Relaxed structures: Cs3HF2

Films of Cs3HF2 with (001) faces were cut to different thicknesses. Each has the bulk's composition, and bare surfaces. Indices refer to the conventional cell of the ordered crystal (Immm). On the cubic axes of the simpler crystal in which H and F aren't told apart, (001) is of the type {110}. The in-plane lattice was held at the bulk's, and all atoms relaxed.

Cs3HF2 (Immm), relaxed in LDA (SIESTA):
{"group": "Immm", "cell": {"a": 4.153, "b": 5.885, "c": 12.527}, "sites": [["Cs", "2a", 0, 0, 0], ["Cs", "4i", 0, 0, 0.326], ["F", "4j", 0, 0.5, 0.3348], ["H", "2d", 0, 0.5, 0]]}

The (001) surface of Cs3HF2 (Immm), 6.4 Å film, relaxed in r2SCAN (VASP):
6
Lattice="4.3109 0 0 0 6.1063 0 0 0 17.4387" pbc="T T F"
Cs 0 0 6.578
F 0 3.053 6.726
H 2.155 0 8.719
Cs 2.155 3.053 8.719
F 0 3.053 10.713
Cs 0 0 10.861

The (001) surface of Cs3HF2 (Immm), 6.4 Å film, relaxed in PBEsol (VASP):
6
Lattice="4.2605 0 0 0 6.0371 0 0 0 17.4387" pbc="T T F"
Cs 0 0 6.621
F 0 3.019 6.76
H 2.13 0 8.719
Cs 2.13 3.019 8.719
F 0 3.019 10.679
Cs 0 0 10.818

The (001) surface of Cs3HF2 (Immm), 6.4 Å film, relaxed in LDA (SIESTA):
6
Lattice="4.1542 0 0 0 5.8875 0 0 0 17.4387" pbc="T T F"
Cs 0 0 6.674
F 0 2.944 6.821
H 2.077 0 8.719
Cs 2.077 2.944 8.719
F 0 2.944 10.618
Cs 0 0 10.764

The (001) surface of Cs3HF2 (Immm), 12.8 Å film, relaxed in r2SCAN (VASP):
12
Lattice="4.3109 0 0 0 6.1063 0 0 0 23.8527" pbc="T T F"
Cs 0 0 6.485
F 0 3.053 6.768
H 2.155 0 8.498
Cs 2.155 3.053 8.678
Cs 0 0 10.902
F 0 3.053 10.95
F 2.155 0 12.903
Cs 2.155 3.053 12.951
Cs 0 0 15.175
H 0 3.053 15.355
F 2.155 0 17.085
Cs 2.155 3.053 17.367

The (001) surface of Cs3HF2 (Immm), 12.8 Å film, relaxed in PBEsol (VASP):
12
Lattice="4.2605 0 0 0 6.0371 0 0 0 23.8527" pbc="T T F"
Cs 0 0 6.567
F 0 3.019 6.849
H 2.13 0 8.528
Cs 2.13 3.019 8.712
Cs 0 0 10.9
F 0 3.019 10.978
F 2.13 0 12.875
Cs 2.13 3.019 12.952
Cs 0 0 15.141
H 0 3.019 15.325
F 2.13 0 17.004
Cs 2.13 3.019 17.286

The (001) surface of Cs3HF2 (Immm), 12.8 Å film, relaxed in LDA (SIESTA):
12
Lattice="4.1542 0 0 0 5.8875 0 0 0 23.8527" pbc="T T F"
Cs 0 0 6.703
F 0 2.944 7.008
H 2.077 0 8.623
Cs 2.077 2.944 8.829
Cs 0 0 10.92
F 0 2.944 11.005
F 2.077 0 12.848
Cs 2.077 2.944 12.933
Cs 0 0 15.024
H 0 2.944 15.23
F 2.077 0 16.845
Cs 2.077 2.944 17.15

The (001) surface of Cs3HF2 (Immm), 19.2 Å film, relaxed in r2SCAN (VASP):
18
Lattice="4.3109 0 0 0 6.1063 0 0 0 30.2667" pbc="T T F"
Cs 0 0 6.443
F 0 3.053 6.684
H 2.155 0 8.479
Cs 2.155 3.053 8.598
F 0 3.053 10.834
Cs 0 0 10.876
F 2.155 0 12.944
Cs 2.155 3.053 12.864
Cs 0 0 15.133
H 0 3.053 15.133
F 2.155 0 17.323
Cs 2.155 3.053 17.402
Cs 0 0 19.39
F 0 3.053 19.432
Cs 2.155 3.053 21.668
H 2.155 0 21.787
F 0 3.053 23.582
Cs 0 0 23.824

The (001) surface of Cs3HF2 (Immm), 19.2 Å film, relaxed in PBEsol (VASP):
18
Lattice="4.2605 0 0 0 6.0371 0 0 0 30.2667" pbc="T T F"
Cs 0 0 6.571
F 0 3.019 6.811
H 2.13 0 8.556
Cs 2.13 3.019 8.681
Cs 0 0 10.917
F 0 3.019 10.903
Cs 2.13 3.019 12.913
F 2.13 0 12.966
Cs 0 0 15.133
H 0 3.019 15.133
F 2.13 0 17.301
Cs 2.13 3.019 17.353
Cs 0 0 19.35
F 0 3.019 19.363
Cs 2.13 3.019 21.586
H 2.13 0 21.711
F 0 3.019 23.455
Cs 0 0 23.696

The (001) surface of Cs3HF2 (Immm), 19.2 Å film, relaxed in LDA (SIESTA):
18
Lattice="4.1542 0 0 0 5.8875 0 0 0 30.2667" pbc="T T F"
Cs 0 0 6.798
F 0 2.944 7.047
H 2.077 0 8.745
Cs 2.077 2.944 8.872
Cs 0 0 11.038
F 0 2.944 11.011
F 2.077 0 13.035
Cs 2.077 2.944 12.968
Cs 0 0 15.133
H 0 2.944 15.133
F 2.077 0 17.232
Cs 2.077 2.944 17.298
Cs 0 0 19.229
F 0 2.944 19.255
Cs 2.077 2.944 21.395
H 2.077 0 21.522
F 0 2.944 23.22
Cs 0 0 23.468
